Crystal record: Fe5Co2Ni (Cmm2)

The starting structure is that of Fe (Im-3m), with 1/8 of the Fe replaced by Ni and 1/4 of the Fe replaced by Co in one ordered arrangement.

The geometry is from PBEsol (VASP, 450 eV cutoff) under symmetry constraints. Single-point runs followed with r2SCAN (VASP). Values from the machine-learned potential PET-OMat-S follow a separate relaxation.

Computing times, on virtual CPUs of a shared Intel Xeon server
Method | k-points | One run
PBEsol (VASP) | 17×17×3 | not given
r2SCAN (VASP) | 17×17×3 | not given
PET-OMat-S | n/a | under 1 s on 1 CPU
PBEsol+DMFT (w2dynamics) | 16×16×2 | 19 min on 16 CPUs
One run is the wall time to compute the 8-atom cell from scratch, at fixed geometry with those k-points, plus any analysis of its bands, orbitals and charges, which differs between methods. DMFT's k-points and times are for primitive cells, which can have fewer atoms, and one run covers its bands and all the iterations of its loop.

The density of states is a broadened average over interpolated bands, and can be 20% or more from the value at the Fermi level itself. The spins were started parallel, and another order may lie lower.

{"space_group": "Cmm2 (No. 35)", "abc_angstrom": [2.81, 3.927, 15.75], "angles": [90, 90, 90], "sites": [["Fe", "2a", 0, 0, 0.0001], ["Fe", "2b", 0, 0.5, 0.1265], ["Fe", "2a", 0, 0, 0.4991], ["Fe", "2b", 0, 0.5, 0.6252], ["Fe", "2b", 0, 0.5, 0.874], ["Co", "2a", 0, 0, 0.2506], ["Co", "2b", 0, 0.5, 0.3748], ["Ni", "2a", 0, 0, 0.7497]]}

Formation energy (eV/atom): PBEsol gives 0.032, PET-OMat-S gives 0.007
Spin moment per atom (μB): PBEsol gives 2.00, r2SCAN gives 2.21
Volume per atom (Å³): PBEsol gives 10.86, PET-OMat-S gives 11.39
Density of states at E_F (states/eV per atom): PBEsol gives 1.15, r2SCAN gives 0.67

It has no band gap in PBEsol, and the states at the Fermi level are mainly Fe d and Co d. Dynamical mean-field theory (PBEsol+DMFT in w2dynamics; U = 7.3 eV and J = 0.88 eV on Co d; U = 6.6 eV and J = 0.82 eV on Fe d; U = 8.5 eV and J = 0.93 eV on Ni d) describes the paramagnet at 600 K. Such results depend on U and J. The paramagnet is a bad metal, in which d electrons of Fe scatter too strongly to form quasiparticles, so it has no mass enhancement. It has unscreened d moments of up to 1.9 μB.

At 0 K, PET-OMat-S finds a vibration that is very soft or unstable. In PBEsol it is unstable against its elements.